Crystal record: Ca2ZnH6 (I4/mmm)

Ca2ZnH6 was modelled from Ba2HgH6 (I4/mmm; itself made from Ba2ZnF6 by substitution) by replacing Ba by Ca, then replacing Hg by Zn.

We optimised the atoms and lattice with plane-wave r2SCAN in VASP, keeping the symmetry. We then ran the hybrid HSEsol (VASP) on the result. For comparison we relaxed it with PBEsol (GPAW).

Computing times, on virtual CPUs of a shared Intel Xeon server
Method | k-points | One run
r2SCAN (VASP) | 8×8×8 | not given
r2SCAN (GPAW) | 8×8×8 | 4.1 min on 6 CPUs
PBEsol (GPAW) | 8×8×8 | 2.5 min on 2 CPUs
HSEsol (VASP) | 5×5×5 | not given
One run is the wall time to compute the 9-atom cell from scratch, at fixed geometry with those k-points, plus any analysis of its bands, orbitals and charges, which differs between methods.

A machine-learned potential finds that this structure, once disturbed, distorts and gains at least 34 meV per atom.

{"space_group": "I4/mmm (No. 139)", "abc_angstrom": [3.718, 3.718, 13.071], "angles": [90, 90, 90], "sites": [["H", "4e", 0, 0, 0.3725], ["H", "4c", 0, 0.5, 0], ["H", "4d", 0, 0.5, 0.25], ["Ca", "4e", 0, 0, 0.1515], ["Zn", "2b", 0, 0, 0.5]]}

Ca has 4 H at 2.26 Å; Zn has 6 H at 1.67 to 1.86 Å.

Band gap (eV): r2SCAN gives 1.22, HSEsol gives 1.55, PBEsol gives 0.52
Formation energy (eV/atom): r2SCAN gives −0.413, PBEsol gives −0.392
Volume per atom (Å³): r2SCAN gives 10.04, PBEsol gives 9.68
Harmonic-mean electron mass (m_e): r2SCAN gives 0.466, PBEsol gives 0.451

In r2SCAN the gap is indirect; the valence edge is mainly H s and Zn d; the conduction edge is mainly Ca d and Zn s.

At 0 K, local-orbital PBEsol in the program SIESTA finds it unstable, with imaginary vibration at the zone centre (down to 118i cm⁻¹).